Computed properties of TiCoAg (Cmcm)

TiCoAg was modelled from ZrCoAg (Cmcm) by replacing Zr by Ti.

Method
We optimised the atoms and lattice with plane-wave r2SCAN in VASP, keeping the symmetry. We then ran RPA@r2SCAN (VASP) on the result. For comparison we relaxed it with PBEsol (VASP) and the machine-learned potential MACE-MPA-0.

Computing times, on virtual CPUs of a shared Intel Xeon server
Method | k-points | One run
r2SCAN (VASP) | 10×10×10 | 2.7 min on 6 CPUs
PBEsol (VASP) | 10×10×10 | 2 min on 2 CPUs
OFR2 (VASP) | 10×10×10 | 3.1 min on 4 CPUs
RPA@r2SCAN (VASP) | n/a | 3.8 h on 16 CPUs
MACE-MPA-0 | n/a | under 1 s on 1 CPU
One run is the wall time to compute the 6-atom cell from scratch, at fixed geometry with those k-points, plus any analysis of its bands, orbitals and charges, which differs between methods. The RPA's time for a cell covers about twenty starts of its program, on the primitive cell and several k-meshes, which count as one run.

The cell's proportions changed by 36% as it relaxed. The properties listed below are for a state with no moment on Co. The RPA's numerical error is about 5 meV per atom in a crystal with a clear gap and 15 in one without, or at times three times that, so it doesn't resolve smaller differences. Its formation energies count from magnetic elements whose own energies can be 0.1 to 0.2 eV per atom off. The density of states is a broadened average over interpolated bands, and can be 20% or more from the value at the Fermi level itself.

Properties
Formation energy (eV/atom): r2SCAN gives −0.063, PBEsol gives −0.155, RPA@r2SCAN gives −0.025, MACE-MPA-0 gives −0.132
Volume per atom (Å³): r2SCAN gives 15.01, PBEsol gives 14.54, MACE-MPA-0 gives 15.09
Bulk modulus (GPa): MACE-MPA-0 gives 105
Density of states at E_F (states/eV per atom): r2SCAN gives 0.54, PBEsol gives 0.66

It has no band gap in r2SCAN, and the states at the Fermi level are mainly Ti d and Co d.

Stability
At 0 K, MACE-MPA-0 finds no imaginary vibration in a supercell of 48 atoms.

Structure
The crystal is orthorhombic, Cmcm (No. 63), with a = 2.828 Å, b = 16.272 Å, c = 3.915 Å. Its sites are Co 4c (0, 0.5482, 1/4); Ti 4c (0, 0.0794, 3/4); Ag 4c (0, 0.7040, 1/4).